Relaxed structures: V2CoNiSi2

In V2CoNiSi2, every Co atom was replaced by Ru, Ir or Pt. Each began in the structure of V2CoNiSi2, and the atoms and the lattice relaxed within its symmetry.

V2CoNiSi2 (R3m), spin-polarized, relaxed in SCAN (VASP):
{"group": "R3m", "cell": {"a": 3.816, "c": 18.686}, "sites": [["Co", "3a", 0, 0, 0.9994], ["Ni", "3a", 0, 0, 0.5011], ["Si", "3a", 0, 0, 0.3749], ["Si", "3a", 0, 0, 0.875], ["V", "3a", 0, 0, 0.1229], ["V", "3a", 0, 0, 0.6267]]}

V2RuNiSi2 (R3m), relaxed in SCAN (VASP):
{"group": "R3m", "cell": {"a": 3.915, "c": 19.249}, "sites": [["Ni", "3a", 0, 0, 0.5008], ["Ru", "3a", 0, 0, 0.999], ["Si", "3a", 0, 0, 0.1269], ["Si", "3a", 0, 0, 0.622], ["V", "3a", 0, 0, 0.3774], ["V", "3a", 0, 0, 0.8738]]}

V2IrNiSi2 (R3m), spin-polarized, relaxed in SCAN (VASP):
{"group": "R3m", "cell": {"a": 3.945, "c": 19.186}, "sites": [["Ir", "3a", 0, 0, 0.9991], ["Ni", "3a", 0, 0, 0.5011], ["Si", "3a", 0, 0, 0.3787], ["Si", "3a", 0, 0, 0.8708], ["V", "3a", 0, 0, 0.1284], ["V", "3a", 0, 0, 0.6219]]}

V2PtNiSi2 (R3m), spin-polarized, relaxed in SCAN (VASP):
{"group": "R3m", "cell": {"a": 3.964, "c": 19.355}, "sites": [["Ni", "3a", 0, 0, 0.4964], ["Pt", "3a", 0, 0, 0.003], ["Si", "3a", 0, 0, 0.1311], ["Si", "3a", 0, 0, 0.619], ["V", "3a", 0, 0, 0.3802], ["V", "3a", 0, 0, 0.8703]]}

V2IrNiSi2 (R3m), held on the lattice of V2CoNiSi2, spin-polarized, relaxed in PBEsol (VASP):
{"group": "R3m", "cell": {"a": 3.811, "c": 18.666}, "sites": [["Ir", "3a", 0, 0, 0.0003], ["Ni", "3a", 0, 0, 0.4996], ["Si", "3a", 0, 0, 0.1295], ["Si", "3a", 0, 0, 0.6197], ["V", "3a", 0, 0, 0.3797], ["V", "3a", 0, 0, 0.8711]]}

V2IrNiSi2 (R3m), held on the lattice of V2CoNiSi2, spin-polarized, relaxed in SCAN (VASP):
{"group": "R3m", "cell": {"a": 3.815, "c": 18.687}, "sites": [["Ir", "3a", 0, 0, 0.0008], ["Ni", "3a", 0, 0, 0.4992], ["Si", "3a", 0, 0, 0.1297], ["Si", "3a", 0, 0, 0.6199], ["V", "3a", 0, 0, 0.3792], ["V", "3a", 0, 0, 0.8712]]}
